Monoclinic Au4Ag2LiCd2 from first principles

Au4Ag2LiCd2 was derived from Au4Cu2Zn3 (C2/m) by replacing Zn by Li, then replacing Cu by Ag, then replacing 66.7% of the Li by Cd in an ordered pattern.

r2SCAN: meta-GGA DFT, gave the structure
PBEsol: plane-wave DFT, relaxed for itself
PET-OMAD-S: machine-learned potential, relaxed for itself

Computing times, on virtual CPUs of a shared AMD EPYC server
Method | k-points | One run
r2SCAN | 9×9×6 | 2.4 min on 2 CPUs
PBEsol | 9×9×6 | 2.9 min on 1 CPU
r2SCAN+D4+SOC | 9×9×6 | 2.5 min on 6 CPUs
HSE06 | 9×9×6 | 93 s on 16 CPUs
PET-OMAD-S | n/a | under 1 s on 1 CPU
One run is the wall time to compute the 9-atom cell from scratch, at fixed geometry with those k-points, plus any analysis of its bands, orbitals and charges, which differs between methods.

The density of states is a broadened average over interpolated bands, and can be 20% or more from the value at the Fermi level itself.

The crystal is monoclinic (Cm). Its primitive cell in extended XYZ format, in Å:
9
Lattice="6.2902 -2.0417 -0.0359 6.2902 2.0417 -0.0359 -2.0907 0 6.1768" pbc="T T T"
Ag 4.193 0 -0.016
Ag 8.4 0 -0.012
Cd 12.551 0 -0.03
Cd 0.064 0 4.063
Li 10.374 0 2.071
Au 2.189 0 2.007
Au 8.424 0 4.048
Au 4.228 0 4.038
Au 6.208 0 2.002

At 0 K, PET-OMAD-S finds no imaginary vibration in a supercell of 72 atoms. Its r2SCAN energy of mixing from Au4Ag2Li3 and Au4Ag2Cd3 in the C2/m structure is −10 meV/atom.

Property | Method and value
Formation energy (eV/atom) | r2SCAN gives −0.232, PBEsol gives −0.219, PET-OMAD-S gives −0.213
Volume per atom (Å³) | r2SCAN gives 17.59, PBEsol gives 17.04, PET-OMAD-S gives 16.99
Bulk modulus (GPa) | PET-OMAD-S gives 109
Density of states within 0.4 eV of E_F (states/eV per atom) | r2SCAN gives 0.26, PBEsol gives 0.27

It has no band gap in r2SCAN. It has none in HSE06 either.